Relaxed structures: Mg3Au2Zn

A uniaxial stress strained Mg3Au2Zn along [010]. Positive strain is tensile. Indices refer to the conventional cell of the ordered crystal (Cmmm). On the cubic axes of the simpler crystal in which Zn and Au aren't told apart, [010] is of the type <110>. The atoms and the rest of the lattice relaxed, so that the only stress is the imposed one.

Mg3Au2Zn (Cmmm), relaxed in PBEsol (VASP):
{"group": "Cmmm", "cell": {"a": 4.472, "b": 13.477, "c": 3.423}, "sites": [["Au", "4j", 0, 0.162, 0.5], ["Mg", "2a", 0, 0, 0], ["Mg", "4i", 0, 0.33, 0], ["Zn", "2c", 0, 0.5, 0.5]]}

Mg3Au2Zn (Cmmm), -1% uniaxial strain along [010], relaxed in r2SCAN (VASP):
{"group": "Cmmm", "cell": {"a": 4.475, "b": 13.377, "c": 3.455}, "sites": [["Au", "4j", 0, 0.1615, 0.5], ["Mg", "2a", 0, 0, 0], ["Mg", "4i", 0, 0.3301, 0], ["Zn", "2c", 0, 0.5, 0.5]]}

Mg3Au2Zn (Cmmm), -1% uniaxial strain along [010], relaxed in PBEsol (VASP):
{"group": "Cmmm", "cell": {"a": 4.462, "b": 13.342, "c": 3.452}, "sites": [["Au", "4j", 0, 0.1623, 0.5], ["Mg", "2a", 0, 0, 0], ["Mg", "4i", 0, 0.3303, 0], ["Zn", "2c", 0, 0.5, 0.5]]}

Mg3Au2Zn (Cmmm), -2% uniaxial strain along [010], relaxed in r2SCAN (VASP):
{"group": "Cmmm", "cell": {"a": 4.464, "b": 13.242, "c": 3.489}, "sites": [["Au", "4j", 0, 0.1616, 0.5], ["Mg", "2a", 0, 0, 0], ["Mg", "4i", 0, 0.3303, 0], ["Zn", "2c", 0, 0.5, 0.5]]}

Mg3Au2Zn (Cmmm), -2% uniaxial strain along [010], relaxed in PBEsol (VASP):
{"group": "Cmmm", "cell": {"a": 4.452, "b": 13.208, "c": 3.484}, "sites": [["Au", "4j", 0, 0.1624, 0.5], ["Mg", "2a", 0, 0, 0], ["Mg", "4i", 0, 0.3306, 0], ["Zn", "2c", 0, 0.5, 0.5]]}

Mg3Au2Zn (Cmmm), -3% uniaxial strain along [010], relaxed in r2SCAN (VASP):
{"group": "Cmmm", "cell": {"a": 4.465, "b": 13.107, "c": 3.512}, "sites": [["Au", "4j", 0, 0.1617, 0.5], ["Mg", "2a", 0, 0, 0], ["Mg", "4i", 0, 0.3305, 0], ["Zn", "2c", 0, 0.5, 0.5]]}

Mg3Au2Zn (Cmmm), -3% uniaxial strain along [010], relaxed in PBEsol (VASP):
{"group": "Cmmm", "cell": {"a": 4.454, "b": 13.073, "c": 3.505}, "sites": [["Au", "4j", 0, 0.1625, 0.5], ["Mg", "2a", 0, 0, 0], ["Mg", "4i", 0, 0.3307, 0], ["Zn", "2c", 0, 0.5, 0.5]]}

Mg3Au2Zn (Cmmm), -3% uniaxial strain along [010], other dimensions held, relaxed in r2SCAN (VASP):
{"group": "Cmmm", "cell": {"a": 4.48, "b": 13.107, "c": 3.432}, "sites": [["Au", "4j", 0, 0.1623, 0.5], ["Mg", "2a", 0, 0, 0], ["Mg", "4i", 0, 0.3308, 0], ["Zn", "2c", 0, 0.5, 0.5]]}

Mg3Au2Zn (Cmmm), -3% uniaxial strain along [010], other dimensions held, relaxed in PBEsol (VASP):
{"group": "Cmmm", "cell": {"a": 4.472, "b": 13.073, "c": 3.423}, "sites": [["Au", "4j", 0, 0.163, 0.5], ["Mg", "2a", 0, 0, 0], ["Mg", "4i", 0, 0.3311, 0], ["Zn", "2c", 0, 0.5, 0.5]]}
